Sc3SiTe2 (C2/m)

The starting structure is a calculated one from the Alexandria database (agm005690530).

Structure relaxed by r2SCAN in our DFT code. Also run on that structure: the hybrid HSE06 (our DFT code). Relaxed separately: PBEsol (our DFT code) and the machine-learned potential PET-OMat-S.

Computing times, on virtual CPUs of a shared AMD EPYC server
Method | k-points | One run
r2SCAN (our DFT code) | 5×5×5 | 97 s on 1 CPU
r2SCAN (VASP) | 5×5×5 | not given
PBEsol (our DFT code) | 5×5×5 | 62 s on 1 CPU
r2SCAN+SOC (our DFT code) | 5×5×5 | 2.6 min on 2 CPUs
HSE06 (our DFT code) | 5×5×5 | 2.4 min on 8 CPUs
HSE12 (our DFT code) | 5×5×5 | 1.9 min on 8 CPUs
PET-OMat-S | n/a | under 1 s on 1 CPU
One run is the wall time to compute the 12-atom cell from scratch, at fixed geometry with those k-points, plus any analysis of its bands, orbitals and charges, which differs between methods.

HSE06 tends to make a metal's bands too wide and its moments too large, so a GGA is often nearer to measurement. The density of states is a broadened average over interpolated bands, and can be 20% or more from the value at the Fermi level itself.

data_Sc3SiTe2
_symmetry_space_group_name_H-M 'C2/m'
_symmetry_Int_Tables_number 12
_cell_length_a 7.026
_cell_length_b 12.165
_cell_length_c 7.117
_cell_angle_alpha 90
_cell_angle_beta 109.24
_cell_angle_gamma 90
loop_
_atom_site_label
_atom_site_fract_x
_atom_site_fract_y
_atom_site_fract_z
Si1 0 0.3322 0
Sc1 0.7151 0 0.218
Sc2 0.2535 0.1786 0.2227
Te1 0 0 0
Te2 0 0.5 0.5
Te3 0 0.1602 0.5

Property | r2SCAN | HSE06 | PBEsol | PET-OMat-S
Formation energy (eV/atom) | −1.218 | n/a | −1.099 | −1.054
Volume per atom (Å³) | 23.93 | n/a | 22.94 | 24.01
Bulk modulus (GPa) | n/a | n/a | 73 | 65
Density of states within 0.4 eV of E_F (states/eV per atom) | 0.41 | 0.34 | 0.41 | n/a
Shear modulus (GPa) | n/a | n/a | 44 | 38
Debye temperature from elasticity (K) | n/a | n/a | 344 | 321
Highest phonon at Γ (cm⁻¹) | n/a | n/a | 325 | 315

It has no band gap in r2SCAN, and the states at the Fermi level are mainly Sc d. It has none in HSE06 or HSE12 either.

At 0 K, PBEsol finds no imaginary vibration at the zone centre.